Relaxed structures: La6RhTe2

The amount of Br in La6RhTe2 was varied, by putting it in place of one Te atom in cells of 27 and 18 atoms. In each cell the atoms and the lattice relaxed.

La6RhTe2 (P-62m), relaxed in PBEsol (VASP):
{"group": "P-62m", "cell": {"a": 8.722, "c": 3.978}, "sites": [["La", "3f", 0, 0.4158, 0], ["La", "3g", 0, 0.7575, 0.5], ["Rh", "1a", 0, 0, 0], ["Te", "2d", "1/3", "2/3", 0.5]]}

Br substituting for Te in La6RhTe2 (P-62m), 16.7% Br, relaxed in r2SCAN (VASP):
{"group": "R3", "cell": {"a": 15.363, "c": 12.123}, "sites": [["Br", "3a", 0, 0, 0.8333], ["La", "9b", 0.0778, 0.4923, 0.4996], ["La", "9b", 0.0795, 0.4927, 0.1686], ["La", "9b", 0.0803, 0.494, 0.8319], ["La", "9b", 0.1945, 0.723, 0.6648], ["La", "9b", 0.1945, 0.7229, 0.3354], ["La", "9b", 0.1949, 0.1378, 0.333], ["Rh", "9b", 0.0019, 0.334, 0.9998], ["Te", "3a", 0, 0, 0.1638], ["Te", "3a", 0, 0, 0.5033], ["Te", "9b", 0.0002, 0.6659, 0.8335]]}

Br substituting for Te in La6RhTe2 (P-62m), 16.7% Br, relaxed in PBEsol (VASP):
{"group": "R3", "cell": {"a": 15.101, "c": 11.828}, "sites": [["Br", "3a", 0, 0, 0.4999], ["La", "9b", 0.0794, 0.4948, 0.1663], ["La", "9b", 0.0806, 0.495, 0.8347], ["La", "9b", 0.0811, 0.4958, 0.4992], ["La", "9b", 0.1942, 0.1387, 0.3357], ["La", "9b", 0.1943, 0.1389, 0.6645], ["La", "9b", 0.1947, 0.1382, 0.9997], ["Rh", "9b", 0.0009, 0.3336, 0.6665], ["Te", "3a", 0, 0, 0.1692], ["Te", "3a", 0, 0, 0.831], ["Te", "9b", 0.0003, 0.666, 0.5001]]}

Br substituting for Te in La6RhTe2 (P-62m), 25% Br, relaxed in r2SCAN (VASP):
{"group": "P-6", "cell": {"a": 8.87, "c": 8.049}, "sites": [["Br", "1e", "2/3", "1/3", 0], ["La", "3j", 0.0033, 0.2405, 0], ["La", "3k", 0.0006, 0.2405, 0.5], ["La", "6l", 0.0002, 0.5846, 0.249], ["Rh", "2g", 0, 0, 0.2474], ["Te", "1c", "1/3", "2/3", 0], ["Te", "1d", "1/3", "2/3", 0.5], ["Te", "1f", "2/3", "1/3", 0.5]]}

Br substituting for Te in La6RhTe2 (P-62m), 25% Br, relaxed in PBEsol (VASP):
{"group": "P-6", "cell": {"a": 8.714, "c": 7.858}, "sites": [["Br", "1e", "2/3", "1/3", 0], ["La", "3j", 0.0019, 0.2436, 0], ["La", "3k", 0.0007, 0.2435, 0.5], ["La", "6l", 0.417, 0.4165, 0.2483], ["Rh", "2g", 0, 0, 0.2474], ["Te", "1c", "1/3", "2/3", 0], ["Te", "1d", "1/3", "2/3", 0.5], ["Te", "1f", "2/3", "1/3", 0.5]]}
